Relaxed structures from a DFT study of Ru on Nb's site in LiNbO3 (R3c)

They can include metastable forms and reference structures, such as a clean host or a free molecule. Learned potentials proposed many of the starting structures, and made any amorphous part.

A periodic cell (Li16Nb15O48Ru, charge -3), relaxed in r2SCAN:
80
Lattice="-5.1376 -8.8986 0 -10.2753 0 0 -5.1376 -2.9662 -9.2559" pbc="T T T"
Li -5.139 -2.969 -9.167
Nb -17.971 -10.392 -8.595
Nb -12.865 -10.366 -8.573
Nb -15.397 -5.962 -8.584
Nb -10.276 -5.927 -8.531
O -14.561 -10.555 -7.68
O -17.292 -8.82 -7.666
O -12.144 -8.821 -7.68
O -14.408 -7.338 -7.667
O -9.321 -7.316 -7.661
O -11.96 -6.078 -7.663
O -6.848 -6.108 -7.68
O -9.554 -4.408 -7.658
O -11.827 -2.875 -7.685
O -9.272 -10.606 -7.612
O -14.834 -4.48 -7.597
O -6.749 -2.739 -7.626
Li -15.422 -8.911 -6.966
Li -10.278 -9.013 -6.908
Li -12.927 -4.399 -6.904
Li -7.608 -4.413 -6.917
Ru -5.145 -2.97 -6.413
Nb -7.677 -7.416 -6.274
Nb -12.855 -7.431 -6.245
Nb -10.29 -2.955 -6.248
O -16.124 -10.319 -5.355
O -13.827 -8.81 -5.351
O -11.173 -7.574 -5.357
O -8.403 -5.883 -5.36
O -11.248 -4.343 -5.362
O -8.629 -3.118 -5.352
O -10.898 -10.297 -5.28
O -8.668 -8.752 -5.345
O -16.285 -7.575 -5.35
O -13.535 -5.916 -5.344
O -6.173 -4.253 -5.251
O -13.738 -3.211 -5.28
Li -7.659 -1.534 -4.657
Li -10.275 -5.937 -4.57
Li -5.118 -5.866 -4.638
Li -2.63 -1.494 -4.649
Nb -10.324 -8.983 -4.014
Nb -7.609 -4.479 -4.023
Nb -12.886 -4.345 -4.001
Nb -15.413 -8.894 -3.912
O -9.598 -7.363 -3.054
O -11.857 -5.798 -3.058
O -9.372 -4.614 -3.052
O -11.987 -9.059 -3.017
O -6.81 -9.047 -3.03
O -14.703 -7.382 -3.02
O -6.698 -5.857 -3.02
O -4.239 -4.659 -3.007
O -12.126 -2.877 -3.018
O -7.063 -2.906 -2.987
O -9.32 -1.369 -3.021
O -4.128 -1.355 -3.01
Li -5.141 -2.971 -2.35
Li -12.797 -7.364 -2.315
Li -7.77 -7.402 -2.31
Li -10.257 -3.02 -2.312
Nb -10.273 -5.928 -1.739
Nb -5.155 -5.927 -1.615
Nb -7.678 -1.478 -1.643
Nb -2.572 -1.491 -1.61
O -8.597 -6.104 -0.752
O -13.547 -8.851 -0.708
O -8.399 -8.845 -0.714
O -11.261 -7.283 -0.746
O -6.109 -7.312 -0.715
O -13.754 -6.109 -0.701
O -10.963 -4.394 -0.74
O -5.833 -4.389 -0.722
O -3.557 -2.857 -0.72
O -8.698 -2.812 -0.684
O -6.019 -1.656 -0.716
O -11.178 -1.625 -0.711
Li -10.292 -8.851 -0.004
Li -12.804 -4.464 -0.006
Li -7.731 -4.471 -0.013

A periodic cell (Li16Nb15O48Ru, charge -1, atomic moments summing to 1.9 μB), relaxed in r2SCAN:
80
Lattice="-5.1376 -8.8986 0 -10.2753 0 0 -5.1376 -2.9662 -9.2559" pbc="T T T"
Li -15.401 -2.971 -9.224
Nb -17.966 -10.375 -8.568
Nb -15.411 -5.948 -8.56
Nb -12.836 -10.369 -8.548
Nb -10.269 -5.931 -8.54
O -14.518 -10.567 -7.674
O -17.287 -8.827 -7.671
O -12.151 -8.838 -7.669
O -14.413 -7.318 -7.678
O -9.3 -7.306 -7.662
O -11.955 -6.103 -7.671
O -6.833 -6.116 -7.693
O -9.579 -4.4 -7.657
O -11.845 -2.844 -7.681
O -9.345 -10.565 -7.645
O -14.779 -4.445 -7.599
O -6.689 -2.802 -7.604
Li -15.413 -8.904 -6.941
Li -10.271 -8.947 -6.901
Li -12.875 -4.429 -6.925
Li -7.651 -4.444 -6.913
Ru -5.11 -2.95 -6.36
Nb -12.85 -7.412 -6.235
Nb -7.696 -7.415 -6.246
Nb -10.281 -2.961 -6.235
O -16.11 -10.315 -5.363
O -13.834 -8.788 -5.358
O -16.296 -7.582 -5.353
O -11.178 -7.583 -5.356
O -13.543 -5.883 -5.358
O -8.385 -5.871 -5.369
O -11.291 -4.322 -5.37
O -13.797 -3.152 -5.351
O -10.931 -10.31 -5.311
O -8.676 -8.763 -5.345
O -6.16 -4.266 -5.296
O -8.632 -3.129 -5.334
Li -5.139 -5.889 -4.657
Li -7.738 -10.38 -4.645
Li -10.262 -5.929 -4.597
Li -7.682 -1.51 -4.639
Nb -10.315 -8.98 -3.978
Nb -7.618 -4.448 -3.977
Nb -15.41 -8.894 -3.918
Nb -12.879 -4.417 -3.948
O -9.623 -7.378 -3.053
O -11.88 -5.784 -3.054
O -9.368 -4.646 -3.062
O -12.159 -2.898 -3.051
O -11.983 -9.075 -3.029
O -6.812 -9.072 -3.036
O -14.717 -7.369 -3.029
O -6.709 -5.841 -3.029
O -4.257 -4.636 -3.032
O -7.047 -2.911 -2.99
O -9.304 -1.365 -3.029
O -4.137 -1.362 -3.021
Li -12.822 -7.396 -2.309
Li -7.748 -7.425 -2.333
Li -10.255 -3.005 -2.329
Li -5.142 -2.966 -2.317
Nb -10.246 -5.933 -1.683
Nb -5.151 -5.937 -1.607
Nb -7.699 -1.472 -1.613
Nb -2.566 -1.487 -1.607
O -8.378 -8.853 -0.703
O -13.542 -8.842 -0.712
O -11.278 -7.278 -0.748
O -6.117 -7.313 -0.71
O -13.751 -6.106 -0.714
O -8.591 -6.132 -0.723
O -10.944 -4.402 -0.743
O -5.829 -4.396 -0.725
O -3.561 -2.853 -0.729
O -8.705 -2.825 -0.701
O -11.17 -1.652 -0.715
O -6.03 -1.657 -0.716
Li -10.28 -8.873 -0.007
Li -12.819 -4.456 -0.001
Li -7.718 -4.447 -0.003

A periodic cell (Li16Nb15O48Ru, charge +1, atomic moments summing to 1.9 μB), relaxed in r2SCAN:
80
Lattice="-5.1376 -8.8986 0 -10.2753 0 0 -5.1376 -2.9662 -9.2559" pbc="T T T"
Li -12.837 -7.389 -9.247
Li -7.722 -7.418 -9.245
Li -10.263 -2.976 -9.248
Nb -12.83 -10.379 -8.557
Nb -10.268 -5.931 -8.557
Nb -17.983 -10.38 -8.545
Nb -15.422 -5.923 -8.546
O -14.503 -10.579 -7.673
O -12.153 -8.862 -7.65
O -17.3 -8.84 -7.669
O -14.42 -7.281 -7.668
O -9.277 -7.288 -7.675
O -11.949 -6.131 -7.68
O -6.815 -6.105 -7.668
O -9.599 -4.392 -7.67
O -11.868 -2.847 -7.66
O -9.374 -10.586 -7.611
O -14.78 -4.367 -7.597
O -6.664 -2.831 -7.6
Li -12.84 -4.48 -6.96
Li -15.409 -8.901 -6.928
Li -10.255 -8.895 -6.942
Li -7.705 -4.447 -6.93
Ru -5.143 -2.95 -6.305
Nb -12.85 -7.418 -6.241
Nb -7.701 -7.416 -6.24
Nb -10.28 -2.957 -6.241
O -10.958 -10.44 -5.372
O -16.096 -10.318 -5.367
O -13.838 -8.779 -5.363
O -8.721 -8.774 -5.368
O -16.306 -7.592 -5.356
O -11.171 -7.624 -5.353
O -13.518 -5.858 -5.373
O -8.362 -5.858 -5.362
O -11.315 -4.311 -5.366
O -8.611 -3.157 -5.351
O -13.866 -3.114 -5.373
O -6.075 -4.252 -5.346
Li -7.71 -10.352 -4.63
Li -15.4 -5.924 -4.631
Li -10.266 -5.923 -4.643
Li -7.733 -1.503 -4.61
Nb -15.41 -8.894 -3.919
Nb -10.261 -8.867 -3.92
Nb -12.829 -4.489 -3.911
Nb -7.71 -4.442 -3.919
O -11.948 -9.091 -3.067
O -6.819 -9.085 -3.054
O -6.709 -5.811 -3.056
O -4.248 -4.635 -3.061
O -12.172 -2.911 -3.073
O -4.147 -1.377 -3.081
O -14.724 -7.358 -3.042
O -9.585 -7.368 -3.015
O -11.854 -5.824 -3.018
O -9.382 -4.639 -3.03
O -7.032 -2.905 -3.039
O -9.286 -1.361 -3.041
Li -12.851 -7.435 -2.3
Li -7.684 -7.426 -2.314
Li -10.273 -2.957 -2.319
Li -5.141 -2.97 -2.334
Nb -10.269 -5.923 -1.576
Nb -5.142 -5.928 -1.614
Nb -7.702 -1.476 -1.609
Nb -2.57 -1.491 -1.623
O -8.373 -8.85 -0.72
O -13.525 -8.832 -0.727
O -11.26 -7.293 -0.712
O -6.131 -7.299 -0.723
O -13.753 -6.12 -0.708
O -8.594 -6.106 -0.692
O -10.964 -4.391 -0.71
O -5.825 -4.391 -0.74
O -8.71 -2.82 -0.706
O -3.565 -2.85 -0.747
O -11.176 -1.66 -0.718
O -6.03 -1.658 -0.73
Li -15.399 -8.891 -0.012

A periodic cell (Li16Nb15O48Ru, charge +3), relaxed in r2SCAN:
80
Lattice="-5.1376 -8.8986 0 -10.2753 0 0 -5.1376 -2.9662 -9.2559" pbc="T T T"
Li -7.768 -7.398 -9.236
Li -12.836 -7.334 -9.248
Nb -17.912 -10.378 -8.604
Nb -12.854 -10.34 -8.58
Nb -10.283 -5.923 -8.581
Nb -15.416 -5.915 -8.545
O -14.502 -10.59 -7.675
O -17.336 -8.853 -7.661
O -14.415 -7.27 -7.67
O -9.257 -7.259 -7.69
O -11.952 -6.151 -7.692
O -9.639 -4.372 -7.69
O -9.389 -10.667 -7.563
O -12.133 -8.879 -7.614
O -6.8 -6.082 -7.636
O -14.778 -4.352 -7.595
O -11.917 -2.843 -7.606
O -6.65 -2.799 -7.564
Li -10.242 -8.79 -6.981
Li -12.82 -4.509 -6.986
Li -7.783 -4.444 -6.982
Li -15.408 -8.888 -6.9
Ru -5.148 -2.913 -6.337
Nb -12.858 -7.411 -6.241
Nb -7.703 -7.402 -6.243
Nb -10.284 -2.954 -6.241
O -5.993 -4.202 -5.45
O -10.933 -10.47 -5.392
O -16.088 -10.316 -5.368
O -13.848 -8.763 -5.366
O -8.766 -8.77 -5.4
O -16.319 -7.596 -5.361
O -13.51 -5.825 -5.381
O -8.357 -5.838 -5.35
O -8.58 -3.181 -5.382
O -13.92 -3.091 -5.393
O -11.174 -7.618 -5.339
O -11.31 -4.308 -5.343
Li -10.28 -5.919 -4.713
Li -7.685 -10.294 -4.603
Li -15.366 -5.973 -4.601
Li -7.793 -1.49 -4.585
Nb -15.416 -8.889 -3.922
Nb -10.241 -8.798 -3.889
Nb -12.796 -4.508 -3.891
Nb -7.789 -4.451 -3.891
O -11.937 -9.083 -3.078
O -6.824 -9.085 -3.061
O -14.74 -7.343 -3.051
O -6.722 -5.789 -3.078
O -4.257 -4.624 -3.103
O -12.177 -2.909 -3.08
O -7.015 -2.898 -3.116
O -9.273 -1.355 -3.057
O -4.147 -1.362 -3.114
O -9.558 -7.328 -2.98
O -11.859 -5.84 -2.973
O -9.417 -4.603 -2.98
Li -12.891 -7.458 -2.362
Li -5.139 -2.957 -2.368
Li -7.656 -7.437 -2.343
Li -10.284 -2.893 -2.308
Nb -5.152 -5.91 -1.625
Nb -7.697 -1.472 -1.626
Nb -2.58 -1.494 -1.632
Nb -10.277 -5.9 -1.54
O -5.838 -4.382 -0.754
O -3.579 -2.846 -0.764
O -6.031 -1.655 -0.751
O -13.526 -8.832 -0.734
O -8.352 -8.845 -0.716
O -11.24 -7.318 -0.665
O -6.134 -7.284 -0.718
O -13.777 -6.13 -0.689
O -8.601 -6.07 -0.657
O -10.993 -4.405 -0.669
O -8.717 -2.811 -0.724
O -11.182 -1.673 -0.721
Li -15.408 -8.9 -0.144
Li -5.072 -0.056 -0.001

A periodic cell (Li16Nb15O48Ru, charge -2, atomic moments summing to 1 μB), relaxed in r2SCAN:
80
Lattice="-5.1376 -8.8986 0 -10.2753 0 0 -5.1376 -2.9662 -9.2559" pbc="T T T"
Li -5.128 -2.962 -9.2
Nb -17.968 -10.382 -8.58
Nb -12.856 -10.367 -8.563
Nb -15.406 -5.954 -8.568
Nb -10.274 -5.928 -8.535
O -14.542 -10.557 -7.674
O -17.284 -8.817 -7.67
O -12.155 -8.832 -7.675
O -14.416 -7.319 -7.67
O -9.312 -7.31 -7.66
O -11.956 -6.091 -7.663
O -6.842 -6.108 -7.682
O -9.564 -4.405 -7.657
O -11.828 -2.862 -7.691
O -9.291 -10.567 -7.627
O -14.817 -4.45 -7.583
O -6.723 -2.785 -7.636
Li -15.418 -8.909 -6.96
Li -10.274 -8.977 -6.915
Li -12.901 -4.401 -6.919
Li -7.633 -4.425 -6.916
Ru -5.139 -2.947 -6.387
Nb -7.686 -7.419 -6.26
Nb -12.849 -7.42 -6.234
Nb -10.285 -2.959 -6.242
O -16.115 -10.318 -5.357
O -13.83 -8.798 -5.352
O -11.176 -7.585 -5.356
O -8.399 -5.884 -5.36
O -11.264 -4.337 -5.365
O -10.923 -10.309 -5.315
O -8.671 -8.761 -5.346
O -16.293 -7.578 -5.349
O -13.541 -5.906 -5.345
O -13.749 -3.198 -5.311
O -8.631 -3.125 -5.343
O -6.169 -4.268 -5.245
Li -7.752 -10.392 -4.666
Li -7.674 -1.531 -4.654
Li -10.276 -5.936 -4.587
Li -5.123 -5.877 -4.634
Nb -10.309 -8.985 -3.991
Nb -7.603 -4.473 -4.005
Nb -12.888 -4.363 -3.979
Nb -15.413 -8.895 -3.915
O -9.614 -7.383 -3.058
O -11.866 -5.786 -3.061
O -9.373 -4.633 -3.051
O -11.979 -9.069 -3.025
O -6.813 -9.061 -3.033
O -14.71 -7.377 -3.024
O -6.705 -5.855 -3.013
O -4.241 -4.651 -3.008
O -12.139 -2.887 -3.025
O -7.064 -2.905 -2.985
O -9.315 -1.364 -3.019
O -4.134 -1.37 -3.025
Li -12.806 -7.375 -2.325
Li -7.762 -7.414 -2.322
Li -10.25 -3.016 -2.329
Li -5.148 -2.976 -2.337
Nb -10.268 -5.92 -1.718
Nb -5.152 -5.933 -1.608
Nb -7.686 -1.477 -1.63
Nb -2.565 -1.487 -1.606
O -11.263 -7.277 -0.755
O -13.539 -8.844 -0.71
O -8.395 -8.849 -0.715
O -6.111 -7.313 -0.712
O -13.749 -6.107 -0.707
O -8.598 -6.122 -0.741
O -10.953 -4.388 -0.731
O -5.831 -4.393 -0.719
O -3.557 -2.852 -0.723
O -8.701 -2.81 -0.681
O -6.024 -1.658 -0.716
O -11.176 -1.635 -0.702
Li -10.291 -8.856 -0.006
Li -12.81 -4.46 -0.006
Li -7.726 -4.466 -0.016

A periodic cell (Li16Nb15O48Ru, atomic moments summing to 2.8 μB), relaxed in r2SCAN:
80
Lattice="-5.1376 -8.8986 0 -10.2753 0 0 -5.1376 -2.9662 -9.2559" pbc="T T T"
Li -17.976 -7.418 -9.253
Li -12.847 -7.404 -9.253
Li -10.272 -11.857 -9.246
Nb -17.974 -10.38 -8.551
Nb -12.839 -10.377 -8.548
Nb -15.412 -5.929 -8.55
Nb -10.271 -5.932 -8.546
O -14.523 -10.568 -7.677
O -17.295 -8.839 -7.672
O -12.158 -8.844 -7.669
O -14.421 -7.296 -7.672
O -9.292 -7.3 -7.664
O -11.954 -6.113 -7.672
O -6.817 -6.118 -7.683
O -9.589 -4.397 -7.662
O -11.855 -2.847 -7.675
O -9.365 -10.596 -7.614
O -14.768 -4.398 -7.598
O -6.704 -2.814 -7.605
Li -15.411 -8.901 -6.934
Li -10.271 -8.93 -6.926
Li -12.859 -4.441 -6.924
Li -7.68 -4.448 -6.927
Ru -5.139 -2.961 -6.314
Nb -12.846 -7.416 -6.238
Nb -7.703 -7.418 -6.239
Nb -10.279 -2.958 -6.238
O -10.929 -10.373 -5.357
O -16.104 -10.317 -5.364
O -13.839 -8.783 -5.361
O -8.695 -8.775 -5.356
O -16.304 -7.586 -5.353
O -11.173 -7.613 -5.354
O -13.529 -5.879 -5.358
O -8.369 -5.863 -5.368
O -11.294 -4.315 -5.366
O -6.109 -4.272 -5.349
O -13.808 -3.143 -5.349
O -8.616 -3.14 -5.342
Li -15.399 -5.906 -4.651
Li -7.695 -1.501 -4.651
Li -7.724 -10.377 -4.639
Li -10.261 -5.931 -4.616
Nb -15.41 -8.896 -3.919
Nb -10.277 -8.929 -3.939
Nb -12.863 -4.433 -3.936
Nb -7.669 -4.435 -3.94
O -11.961 -9.088 -3.054
O -9.367 -4.646 -3.054
O -12.162 -2.901 -3.052
O -6.815 -9.076 -3.042
O -14.723 -7.365 -3.031
O -9.606 -7.376 -3.043
O -11.867 -5.794 -3.04
O -6.712 -5.82 -3.047
O -4.251 -4.639 -3.038
O -7.028 -2.906 -3.027
O -9.294 -1.365 -3.034
O -4.144 -1.363 -3.03
Li -12.831 -7.409 -2.316
Li -7.72 -7.422 -2.332
Li -10.26 -2.986 -2.333
Li -5.135 -2.97 -2.316
Nb -10.27 -5.924 -1.624
Nb -5.148 -5.933 -1.609
Nb -7.706 -1.472 -1.609
Nb -2.562 -1.486 -1.61
O -13.538 -8.838 -0.718
O -8.378 -8.848 -0.712
O -11.278 -7.288 -0.735
O -6.128 -7.303 -0.715
O -13.756 -6.116 -0.701
O -8.606 -6.115 -0.719
O -10.953 -4.39 -0.732
O -5.828 -4.392 -0.732
O -8.703 -2.829 -0.711
O -3.562 -2.848 -0.731
O -11.169 -1.651 -0.709
O -6.036 -1.656 -0.723
Li -10.272 -8.889 -0.003

A periodic cell (Li16Nb15O48Ru, charge +2, atomic moments summing to 0.9 μB), relaxed in r2SCAN:
80
Lattice="-5.1376 -8.8986 0 -10.2753 0 0 -5.1376 -2.9662 -9.2559" pbc="T T T"
Li -12.828 -7.363 -9.246
Li -7.74 -7.417 -9.235
Li -10.253 -2.998 -9.242
Nb -12.837 -10.362 -8.572
Nb -10.268 -5.938 -8.572
Nb -17.989 -10.381 -8.549
Nb -15.418 -5.927 -8.545
O -14.49 -10.59 -7.667
O -17.313 -8.846 -7.664
O -14.417 -7.282 -7.664
O -9.267 -7.284 -7.68
O -11.946 -6.152 -7.692
O -6.81 -6.09 -7.653
O -9.619 -4.392 -7.673
O -9.394 -10.602 -7.595
O -12.142 -8.88 -7.626
O -14.784 -4.374 -7.587
O -11.888 -2.84 -7.634
O -6.632 -2.813 -7.577
Li -10.239 -8.865 -6.954
Li -12.811 -4.508 -6.996
Li -7.758 -4.452 -6.955
Li -15.411 -8.9 -6.913
Ru -5.148 -2.961 -6.308
Nb -12.85 -7.416 -6.243
Nb -7.695 -7.413 -6.242
Nb -10.281 -2.956 -6.245
O -10.95 -10.448 -5.375
O -16.088 -10.321 -5.362
O -13.836 -8.77 -5.359
O -8.728 -8.77 -5.373
O -16.307 -7.598 -5.356
O -8.355 -5.853 -5.357
O -13.51 -5.834 -5.386
O -11.319 -4.306 -5.357
O -6.054 -4.238 -5.385
O -8.596 -3.172 -5.368
O -13.914 -3.092 -5.402
O -11.172 -7.617 -5.345
Li -10.257 -5.923 -4.67
Li -7.679 -10.302 -4.587
Li -15.384 -5.952 -4.63
Li -7.749 -1.501 -4.588
Nb -15.404 -8.894 -3.919
Nb -10.26 -8.847 -3.913
Nb -12.795 -4.516 -3.896
Nb -7.76 -4.45 -3.898
O -11.942 -9.093 -3.068
O -6.813 -9.087 -3.05
O -6.715 -5.805 -3.07
O -4.261 -4.619 -3.111
O -12.172 -2.921 -3.076
O -7.032 -2.911 -3.056
O -4.141 -1.379 -3.102
O -14.724 -7.351 -3.047
O -9.579 -7.364 -2.99
O -11.863 -5.847 -2.988
O -9.407 -4.63 -3.009
O -9.281 -1.362 -3.044
Li -5.141 -2.964 -2.35
Li -12.869 -7.459 -2.293
Li -7.668 -7.436 -2.327
Li -10.276 -2.936 -2.312
Nb -5.141 -5.92 -1.631
Nb -7.697 -1.478 -1.614
Nb -2.572 -1.496 -1.628
Nb -10.271 -5.934 -1.541
O -5.825 -4.391 -0.752
O -3.568 -2.854 -0.754
O -8.363 -8.856 -0.713
O -13.521 -8.831 -0.731
O -11.251 -7.303 -0.676
O -6.127 -7.291 -0.724
O -13.761 -6.12 -0.711
O -8.589 -6.09 -0.666
O -10.976 -4.406 -0.687
O -8.712 -2.814 -0.707
O -11.181 -1.666 -0.715
O -6.03 -1.659 -0.733
Li -15.395 -8.901 -0.068

A periodic cell (Li38Nb37O114Ru, charge -3), relaxed in r2SCAN:
190
Lattice="7.7065 10.3818 4.6279 12.8441 -1.4831 -4.6279 -5.1376 11.8649 -4.6279" pbc="T T T"
Li 7.708 10.378 -9.187
O 8.336 8.885 -7.625
O 6.104 10.582 -7.625
O 8.686 11.666 -7.626
Li 5.215 8.923 -6.926
Li 10.213 8.944 -6.917
Li 7.697 13.26 -6.918
Ru 7.709 10.377 -6.417
Nb 10.271 5.923 -6.254
Nb 2.571 10.385 -6.253
Nb 10.284 14.821 -6.253
O 12.166 3.007 -5.381
O 9.277 4.548 -5.38
O 11.954 5.738 -5.382
O 6.801 5.755 -5.384
O 4.428 7.45 -5.365
O 1.568 9.02 -5.382
O 11.882 9 -5.366
O -0.902 10.203 -5.381
O 1.876 11.933 -5.38
O 12.165 11.903 -5.383
O 4.159 13.474 -5.383
O 6.815 14.682 -5.365
O 11.973 14.652 -5.38
O 9.605 16.373 -5.381
O 11.862 17.921 -5.38
O 9.605 7.43 -5.345
O 6.672 9.041 -5.282
O 9.382 10.147 -5.28
O 4.208 10.209 -5.343
O 7.07 11.942 -5.281
O 9.313 13.492 -5.345
Li 7.722 7.455 -4.661
Li 5.173 11.828 -4.667
Li 10.233 11.848 -4.663
Li 10.29 2.968 -4.622
Li 2.585 7.442 -4.608
Li 12.812 7.408 -4.609
Li 0.001 11.847 -4.622
Li 7.729 16.282 -4.608
Li 12.835 16.319 -4.622
Nb 12.902 4.455 -3.963
Nb -0.016 8.84 -3.962
Nb 5.273 8.876 -4.014
Nb 10.226 9.017 -4.013
Nb 7.628 13.238 -4.013
Nb 10.239 17.835 -3.962
Nb 10.258 -0.012 -3.93
Nb 7.705 4.458 -3.948
Nb 2.584 13.339 -3.947
Nb 12.835 13.333 -3.947
Nb -2.564 13.363 -3.929
Nb 15.431 17.78 -3.93
O 8.554 -0.172 -3.065
O 5.835 1.541 -3.058
O 10.961 1.552 -3.063
O 3.57 3.074 -3.055
O 8.691 3.09 -3.068
O 13.856 3.071 -3.066
O 6.028 4.27 -3.069
O 11.195 4.265 -3.077
O 8.401 5.971 -3.05
O 13.552 5.983 -3.059
O 0.981 7.513 -3.059
O 11.318 7.535 -3.051
O -1.693 8.707 -3.066
O 3.442 8.672 -3.051
O 0.672 10.414 -3.077
O 16.103 10.444 -3.055
O -1.561 11.973 -3.063
O 13.837 11.975 -3.068
O 0.905 13.17 -3.069
O 16.296 13.172 -3.06
O -1.849 14.92 -3.064
O 3.259 14.885 -3.069
O 8.367 14.925 -3.051
O 13.528 14.871 -3.068
O 0.994 16.417 -3.059
O 16.422 16.383 -3.066
O 11.258 16.453 -3.077
O 3.454 17.613 -3.054
O 8.591 17.636 -3.059
O 13.725 17.605 -3.064
O 10.964 19.354 -3.066
O 3.267 5.952 -3.03
O 6.133 7.485 -3.013
O 8.612 8.689 -3.017
O 13.761 8.744 -3.03
O 5.794 10.438 -3.018
O 11.001 10.46 -3.014
O 3.545 11.98 -3.048
O 8.718 12.006 -3.016
O 5.991 13.188 -3.014
O 11.177 13.181 -3.049
O 6.097 16.436 -3.029
Li 10.298 5.953 -2.36
Li 2.584 10.346 -2.359
Li 7.709 10.377 -2.364
Li 10.246 14.831 -2.358
Li 7.712 1.487 -2.322
Li 0.026 5.925 -2.304
Li 5.149 5.92 -2.299
Li 15.405 5.949 -2.304
Li 12.848 10.388 -2.299
Li 0.009 14.82 -2.322
Li 5.129 14.821 -2.298
Li 15.407 14.823 -2.323
Li 7.695 19.257 -2.304
Nb 12.759 7.421 -1.663
Nb 2.624 7.481 -1.663
Nb 7.743 16.23 -1.663
Nb 0 2.956 -1.622
Nb 5.148 2.961 -1.623
Nb 10.297 2.977 -1.648
Nb 7.709 7.418 -1.624
Nb 17.99 7.411 -1.622
Nb 0.007 11.836 -1.648
Nb 5.147 11.856 -1.623
Nb 10.271 11.857 -1.623
Nb 15.411 11.866 -1.623
Nb 2.568 16.303 -1.622
Nb 12.824 16.318 -1.647
Nb 5.136 20.764 -1.622
O 4.179 1.589 -0.757
O 6.829 2.8 -0.755
O 9.591 4.508 -0.752
O 1.573 6.068 -0.762
O 14.508 7.218 -0.762
O 1.685 11.683 -0.752
O 17.084 11.716 -0.756
O 14.711 13.404 -0.755
O 1.586 14.929 -0.754
O 11.85 14.941 -0.753
O 1.862 17.827 -0.756
O 7.045 17.845 -0.761
O 1.88 0.046 -0.732
O 1.687 2.776 -0.745
O 4.464 4.508 -0.743
O 6.731 6.036 -0.726
O 11.855 6.033 -0.724
O 4.258 7.236 -0.722
O 9.385 7.231 -0.731
O 1.875 8.959 -0.724
O 7.02 8.951 -0.728
O 12.154 8.959 -0.722
O 17.304 8.961 -0.744
O 4.146 10.498 -0.731
O 9.289 10.493 -0.727
O 14.414 10.501 -0.744
O 19.57 10.494 -0.733
O 6.818 11.688 -0.727
O 11.957 11.702 -0.726
O 4.437 13.394 -0.726
O 9.595 13.403 -0.731
O 6.714 14.936 -0.722
O 4.249 16.122 -0.744
O 9.397 16.14 -0.724
O 4.137 19.393 -0.745
O 1.676 20.59 -0.732
Li 7.715 4.445 -0.004
Li 2.582 4.472 -0.021
Li 5.137 8.902 -0.004
Li 10.272 8.888 -0.004
Li 15.387 8.889 -0.021
Li 2.568 13.338 -0.005
Li 7.717 13.342 -0.003
Li 12.843 13.35 -0.005
Li 5.158 17.769 -0.02
Nb 5.151 5.93 0.695
Nb 10.274 5.922 0.692
Nb 2.568 10.383 0.692
Nb 7.708 10.377 0.692
Nb 12.837 10.384 0.695
Nb 5.137 14.814 0.695
Nb 10.284 14.826 0.692
O 3.477 5.779 1.569
O 5.843 7.473 1.577
O 10.951 7.473 1.566
O 3.573 9.021 1.566
O 8.69 9.007 1.573
O 13.806 9.012 1.568
O 6.032 10.212 1.574
O 11.156 10.213 1.577
O 8.405 11.911 1.574
O 6.127 13.445 1.577
O 8.602 14.637 1.566
O 5.842 16.34 1.569
Li 7.71 7.401 2.319
Li 5.131 11.863 2.32
Li 10.286 11.867 2.32
